Relaxed structures: TiPd2

A uniaxial stress strained TiPd2 along [001]. Positive strain is tensile. The atoms and the rest of the lattice relaxed, so that the only stress is the imposed one.

TiPd2 (I4/mmm), relaxed in SOGGA11 (VASP):
{"group": "I4/mmm", "cell": {"a": 3.288, "c": 8.73}, "sites": [["Pd", "4e", 0, 0, 0.3433], ["Ti", "2a", 0, 0, 0]]}

TiPd2 (I4/mmm), relaxed in TPSS (VASP):
{"group": "I4/mmm", "cell": {"a": 3.245, "c": 8.648}, "sites": [["Pd", "4e", 0, 0, 0.342], ["Ti", "2a", 0, 0, 0]]}

TiPd2 (I4/mmm), -1% uniaxial strain along [001], relaxed in r2SCAN (our DFT code):
{"group": "I4/mmm", "cell": {"a": 3.259, "c": 8.581}, "sites": [["Pd", "4e", 0, 0, 0.342], ["Ti", "2a", 0, 0, 0]]}

TiPd2 (I4/mmm), -1% uniaxial strain along [001], relaxed in PBEsol (our DFT code):
{"group": "I4/mmm", "cell": {"a": 3.241, "c": 8.496}, "sites": [["Pd", "4e", 0, 0, 0.3416], ["Ti", "2a", 0, 0, 0]]}

TiPd2 (I4/mmm), -1% uniaxial strain along [001], relaxed in SOGGA11 (VASP):
{"group": "I4/mmm", "cell": {"a": 3.3, "c": 8.643}, "sites": [["Pd", "4e", 0, 0, 0.3425], ["Ti", "2a", 0, 0, 0]]}

TiPd2 (I4/mmm), -1% uniaxial strain along [001], relaxed in TPSS (VASP):
{"group": "I4/mmm", "cell": {"a": 3.257, "c": 8.561}, "sites": [["Pd", "4e", 0, 0, 0.3413], ["Ti", "2a", 0, 0, 0]]}

TiPd2 (I4/mmm), -1% uniaxial strain along [001], relaxed in HSE06 (our DFT code):
{"group": "I4/mmm", "cell": {"a": 3.239, "c": 8.651}, "sites": [["Pd", "4e", 0, 0, 0.3433], ["Ti", "2a", 0, 0, 0]]}

TiPd2 (I4/mmm), -2% uniaxial strain along [001], relaxed in r2SCAN (our DFT code):
{"group": "I4/mmm", "cell": {"a": 3.271, "c": 8.494}, "sites": [["Pd", "4e", 0, 0, 0.3412], ["Ti", "2a", 0, 0, 0]]}

TiPd2 (I4/mmm), -2% uniaxial strain along [001], relaxed in PBEsol (our DFT code):
{"group": "I4/mmm", "cell": {"a": 3.253, "c": 8.411}, "sites": [["Pd", "4e", 0, 0, 0.3408], ["Ti", "2a", 0, 0, 0]]}

TiPd2 (I4/mmm), -2% uniaxial strain along [001], relaxed in SOGGA11 (VASP):
{"group": "I4/mmm", "cell": {"a": 3.312, "c": 8.555}, "sites": [["Pd", "4e", 0, 0, 0.3416], ["Ti", "2a", 0, 0, 0]]}

TiPd2 (I4/mmm), -2% uniaxial strain along [001], relaxed in TPSS (VASP):
{"group": "I4/mmm", "cell": {"a": 3.269, "c": 8.475}, "sites": [["Pd", "4e", 0, 0, 0.3406], ["Ti", "2a", 0, 0, 0]]}

TiPd2 (I4/mmm), -2% uniaxial strain along [001], relaxed in HSE06 (our DFT code):
{"group": "I4/mmm", "cell": {"a": 3.251, "c": 8.564}, "sites": [["Pd", "4e", 0, 0, 0.3425], ["Ti", "2a", 0, 0, 0]]}

TiPd2 (I4/mmm), -3% uniaxial strain along [001], relaxed in r2SCAN (our DFT code):
{"group": "I4/mmm", "cell": {"a": 3.283, "c": 8.408}, "sites": [["Pd", "4e", 0, 0, 0.3404], ["Ti", "2a", 0, 0, 0]]}

TiPd2 (I4/mmm), -3% uniaxial strain along [001], relaxed in PBEsol (our DFT code):
{"group": "I4/mmm", "cell": {"a": 3.265, "c": 8.325}, "sites": [["Pd", "4e", 0, 0, 0.34], ["Ti", "2a", 0, 0, 0]]}

TiPd2 (I4/mmm), -3% uniaxial strain along [001], relaxed in SOGGA11 (VASP):
{"group": "I4/mmm", "cell": {"a": 3.324, "c": 8.468}, "sites": [["Pd", "4e", 0, 0, 0.3407], ["Ti", "2a", 0, 0, 0]]}

TiPd2 (I4/mmm), -3% uniaxial strain along [001], relaxed in AM05 (VASP):
{"group": "I4/mmm", "cell": {"a": 3.26, "c": 8.319}, "sites": [["Pd", "4e", 0, 0, 0.3399], ["Ti", "2a", 0, 0, 0]]}

TiPd2 (I4/mmm), -3% uniaxial strain along [001], relaxed in TPSS (VASP):
{"group": "I4/mmm", "cell": {"a": 3.281, "c": 8.388}, "sites": [["Pd", "4e", 0, 0, 0.3398], ["Ti", "2a", 0, 0, 0]]}

TiPd2 (I4/mmm), -3% uniaxial strain along [001], relaxed in HSE06 (our DFT code):
{"group": "I4/mmm", "cell": {"a": 3.264, "c": 8.477}, "sites": [["Pd", "4e", 0, 0, 0.3416], ["Ti", "2a", 0, 0, 0]]}

TiPd2 (I4/mmm), -3% uniaxial strain along [001], other dimensions held, relaxed in r2SCAN (our DFT code):
{"group": "I4/mmm", "cell": {"a": 3.247, "c": 8.408}, "sites": [["Pd", "4e", 0, 0, 0.3407], ["Ti", "2a", 0, 0, 0]]}

TiPd2 (I4/mmm), -3% uniaxial strain along [001], other dimensions held, relaxed in PBEsol (our DFT code):
{"group": "I4/mmm", "cell": {"a": 3.229, "c": 8.325}, "sites": [["Pd", "4e", 0, 0, 0.3403], ["Ti", "2a", 0, 0, 0]]}

TiPd2 (I4/mmm), -3% uniaxial strain along [001], other dimensions held, relaxed in SOGGA11 (VASP):
{"group": "I4/mmm", "cell": {"a": 3.288, "c": 8.468}, "sites": [["Pd", "4e", 0, 0, 0.3409], ["Ti", "2a", 0, 0, 0]]}

TiPd2 (I4/mmm), -3% uniaxial strain along [001], other dimensions held, relaxed in TPSS (VASP):
{"group": "I4/mmm", "cell": {"a": 3.245, "c": 8.388}, "sites": [["Pd", "4e", 0, 0, 0.3401], ["Ti", "2a", 0, 0, 0]]}

TiPd2 (I4/mmm), -3% uniaxial strain along [001], other dimensions held, relaxed in HSE06 (our DFT code):
{"group": "I4/mmm", "cell": {"a": 3.227, "c": 8.477}, "sites": [["Pd", "4e", 0, 0, 0.3419], ["Ti", "2a", 0, 0, 0]]}
